Y2Ag2MgGa2 (P1)

Y2Ag2MgGa2 was derived from Y2Ag2Al3 (C2/m) by replacing Al by Ga, then replacing 33.3% of the Ga by Mg in an ordered pattern, then rearranging the Mg and Ga atoms into a pattern of space group P1.

Structure relaxed by r2SCAN in our DFT code. Also run on that structure: the hybrid HSE06 (our DFT code). Relaxed separately: PBEsol (our DFT code) and the machine-learned potential PET-OMat-S.

Computing times, on virtual CPUs of a shared AMD EPYC server
Method | k-points | One run
r2SCAN (our DFT code) | 6×5×4 | 2.9 min on 2 CPUs
r2SCAN (VASP) | 6×5×4 | not given
PBEsol (our DFT code) | 6×5×4 | 3.2 min on 1 CPU
r2SCAN+D3(BJ)-ATM (our DFT code) | 6×5×4 | 81 s on 2 CPUs
TASK (VASP) | 6×5×4 | not given
HSE06 (our DFT code) | 6×5×4 | 3.7 min on 8 CPUs
HSE03+SOC (our DFT code) | 6×5×4 | 11 min on 16 CPUs
PET-OMat-S | n/a | under 1 s on 1 CPU
One run is the wall time to compute the 14-atom cell from scratch, at fixed geometry with those k-points, plus any analysis of its bands, orbitals and charges, which differs between methods.

HSE06 tends to make a metal's bands too wide and its moments too large, so a GGA is often nearer to measurement. The density of states is a broadened average over interpolated bands, and can be 20% or more from the value at the Fermi level itself.

The crystal is triclinic (P1). Its primitive cell in extended XYZ format, in Å:
14
Lattice="5.2761 -2.2325 0.0985 2.5179 2.241 6.3047 -2.7563 -4.452 6.1923" pbc="T T T"
Mg 2.496 -6.642 6.262
Mg 5.366 -2.238 2.868
Ga 2.486 -2.28 6.281
Ga 2.239 -2.204 8.966
Ga -0.201 -2.28 9.787
Ga 2.754 -2.163 3.583
Y 0.349 -4.384 7.679
Y 5.536 -2.271 7.815
Y 4.725 0.041 4.908
Y -0.573 -2.256 4.832
Ag 1.667 -0.028 4.952
Ag 1.612 -4.43 4.634
Ag 3.392 -4.403 7.803
Ag 3.418 -0.029 7.79

Method | Formation energy (eV/atom) | Volume per atom (Å³) | Bulk modulus (GPa) | Density of states within 0.4 eV of E_F (states/eV per atom)
r2SCAN | −0.394 | 21.03 | n/a | 0.55
HSE06 | n/a | n/a | n/a | 0.47
PBEsol | −0.400 | 20.43 | n/a | 0.59
PET-OMat-S | −0.370 | 21.43 | 67 | n/a

It has no band gap in r2SCAN. It has none in HSE06 or HSE03+SOC either.

At 0 K, PET-OMat-S finds no imaginary vibration in a supercell of 28 atoms. In r2SCAN another ordering, of space group P-1, lies 41 meV/atom lower.